Computed properties of MgNb2Rh3 (P4/mmm)

MgNb2Rh3 was derived from MgTi2Rh3 (P4/mmm) by replacing Ti by Nb.

The geometry is from r2SCAN (our DFT code, 500 eV cutoff) under symmetry constraints. Values from PBEsol (our DFT code) follow a separate relaxation.

Computing times, on virtual CPUs of a shared Intel Xeon server
Method | k-points | One run
r2SCAN (our DFT code) | 11×11×4 | 1.9 min on 1 CPU
PBEsol (our DFT code) | 11×11×4 | 2.1 min on 1 CPU
OFR2 (VASP) | 11×11×4 | not given
rSCAN (VASP) | 11×11×4 | not given
HSE06 (our DFT code) | 9×9×3 | 2.9 min on 2 CPUs
One run is the wall time to compute the 6-atom cell from scratch, at fixed geometry with those k-points, plus any analysis of its bands, orbitals and charges, which differs between methods.

The cell's proportions changed by 24% as it relaxed. The plasma energy is the unscreened one, from the bands' slopes on the Fermi surface, which was sampled on a fine grid of its own, and not on the k-mesh. It is not the plasmon's energy, which is shifted by transitions between bands. Among metals that have been measured, Drude fits to optical data mostly come within 10% of such values for simple and noble metals. They are up to about 40% lower for transition metals and their compounds, and lower still for strongly correlated ones. The mean over directions is a root mean square. The product ρλ of resistivity and mean free path follows from the Fermi surface alone, which was sampled on a fine grid of its own, and not on the k-mesh. It assumes one mean free path λ for all electrons, and gives neither ρ nor λ by itself. The smaller it is, the less resistivity a thin film's or wire's surfaces add. As a guide to real films it is rough: among metals that have been measured, fits to resistivity against thickness match it for some, and are larger for most, at times tenfold. The mean over directions is a harmonic one.

The crystal is tetragonal, P4/mmm (No. 123), with a = 2.951 Å, c = 10.643 Å. Its sites are Mg 1a (0, 0, 0); Nb 2g (0, 0, 0.3243); Rh 1d (1/2, 1/2, 1/2), 2h (1/2, 1/2, 0.1629).

Formation energy (eV/atom): r2SCAN gives −0.482, PBEsol gives −0.440
Volume per atom (Å³): r2SCAN gives 15.45, PBEsol gives 15.18
Drude plasma energy (mean over directions), in eV: r2SCAN gives 5.60, PBEsol gives 5.80
Resistivity times mean free path, ρλ (mean over directions), in 10⁻¹⁶ Ω m²: r2SCAN gives 8.3, PBEsol gives 7.8

It has no band gap in r2SCAN, and the states at the Fermi level are mainly Nb d and Rh d. It has none in HSE06 either.

At 0 K, PBEsol finds an imaginary vibration in a supercell of 192 atoms, which may only come from too few k-points.